Relaxed structures: AlB2N3

In AlB2N3, every B atom was replaced by Ga or In. Each began in the structure of AlB2N3, and the atoms and the lattice relaxed within its symmetry.

AlB2N3 (Imm2), relaxed in LDA (Quantum ESPRESSO):
{"group": "Imm2", "cell": {"a": 2.697, "b": 8.124, "c": 3.891}, "sites": [["Al", "2b", 0, 0.5, 0.9995], ["B", "4d", 0, 0.1707, 0.0049], ["N", "2a", 0, 0, 0.1874], ["N", "4d", 0, 0.3133, 0.2766]]}

AlB2N3 (Imm2), relaxed in MS0 (VASP):
{"group": "Imm2", "cell": {"a": 2.72, "b": 8.166, "c": 3.912}, "sites": [["Al", "2b", 0, 0.5, 0.9985], ["B", "4d", 0, 0.1707, 0.0053], ["N", "2a", 0, 0, 0.1904], ["N", "4d", 0, 0.3141, 0.2753]]}

AlGa2N3 (Imm2), relaxed in r2SCAN (VASP):
{"group": "Imm2", "cell": {"a": 3.154, "b": 9.462, "c": 4.455}, "sites": [["Al", "2b", 0, 0.5, 0.9992], ["Ga", "4d", 0, 0.1658, 0.0003], ["N", "2a", 0, 0, 0.2636], ["N", "4d", 0, 0.3375, 0.2433]]}

AlGa2N3 (Imm2), relaxed in LDA (Quantum ESPRESSO):
{"group": "Imm2", "cell": {"a": 3.13, "b": 9.386, "c": 4.418}, "sites": [["Al", "2b", 0, 0.5, 0.0008], ["Ga", "4d", 0, 0.1659, 0.9997], ["N", "2a", 0, 0, 0.7384], ["N", "4d", 0, 0.3369, 0.7556]]}

AlIn2N3 (Imm2), relaxed in r2SCAN (VASP):
{"group": "Imm2", "cell": {"a": 3.36, "b": 10.171, "c": 4.8}, "sites": [["Al", "2b", 0, 0.5, 0.0019], ["In", "4d", 0, 0.1631, 0.0017], ["N", "2a", 0, 0, 0.2961], ["N", "4d", 0, 0.3477, 0.2243]]}

AlIn2N3 (Imm2), relaxed in MS0 (VASP):
{"group": "Imm2", "cell": {"a": 3.36, "b": 10.182, "c": 4.811}, "sites": [["Al", "2b", 0, 0.5, 0.9982], ["In", "4d", 0, 0.1631, 0.9982], ["N", "2a", 0, 0, 0.7028], ["N", "4d", 0, 0.348, 0.7763]]}
